Crystal record: YMo3WCu3O12 (R-3)

This crystal was derived from YCr4Cu3O12 (Im-3) by replacing Cr by W, then replacing 75% of the W by Mo in an ordered pattern.

Method
Structure relaxed by r2SCAN in our DFT code. Also run on that structure: the hybrid HSE03 (our DFT code).

Computing times, on virtual CPUs of a shared AMD EPYC server
Method | k-points | One run
r2SCAN (our DFT code) | 7×7×7 | 2.7 min on 1 CPU
r2SCAN (VASP) | 7×7×7 | not given
r2SCAN (our DFT code, second run) | 7×7×7 | 72 s on 1 CPU
HSE03 (our DFT code) | 7×7×7 | 66 s on 16 CPUs
HSE06 (our DFT code) | 7×7×7 | 56 s on 16 CPUs
One run is the wall time to compute the 20-atom cell from scratch, at fixed geometry with those k-points, plus any analysis of its bands, orbitals and charges, which differs between methods.

HSE03 tends to make a metal's bands too wide and its moments too large, so a GGA is often nearer to measurement. HSE03 is the screened hybrid HSE with about the range that was first printed for it, which is shorter than HSE06's. The density of states is a broadened average over interpolated bands, and can be 20% or more from the value at the Fermi level itself.

Structure
The crystal is trigonal (R-3). Its primitive cell in extended XYZ format, in Å:
20
Lattice="-3.7872 3.7741 3.7741 3.7741 -3.7872 3.7741 3.7741 3.7741 -3.7872" pbc="T T T"
O 5.33 1.354 -0.017
O -1.568 2.407 3.778
O 1.545 2.399 3.734
O 2.216 1.362 0.027
O 2.407 3.778 -1.568
O 1.354 -0.017 5.33
O 1.362 0.027 2.216
O 2.399 3.734 1.545
O 0.027 2.216 1.362
O 3.734 1.545 2.399
O 3.778 -1.568 2.407
O -0.017 5.33 1.354
Mo -1.894 1.887 1.887
Mo 1.887 -1.894 1.887
Mo 1.887 1.887 -1.894
W 1.881 1.881 1.881
Cu -0.007 -0.007 3.774
Cu -0.007 3.774 -0.007
Cu 3.774 -0.007 -0.007
Y 0 0 0

Properties
Property | r2SCAN | HSE03
Formation energy (eV/atom) | −1.840 | n/a
Volume per atom (Å³) | 10.75 | n/a
Density of states within 0.4 eV of E_F (states/eV per atom) | 0.49 | 0.40

It has no band gap in r2SCAN, and the states at the Fermi level are mainly Mo d. It has none in HSE03 either. The machine-learned potential MACE-MPA-0 disagrees on the volume per atom, giving 11.59 Å³. PBEsol+DMFT in the program w2dynamics has no result, as it moved more charge than its fixed density allows.

Stability
At 0 K, the machine-learned potential MACE-MPA-0 finds no imaginary vibration at the zone centre. Its r2SCAN energy of mixing from YW4Cu3O12 and YMo4Cu3O12 in the Im-3 structure is −10 meV/atom.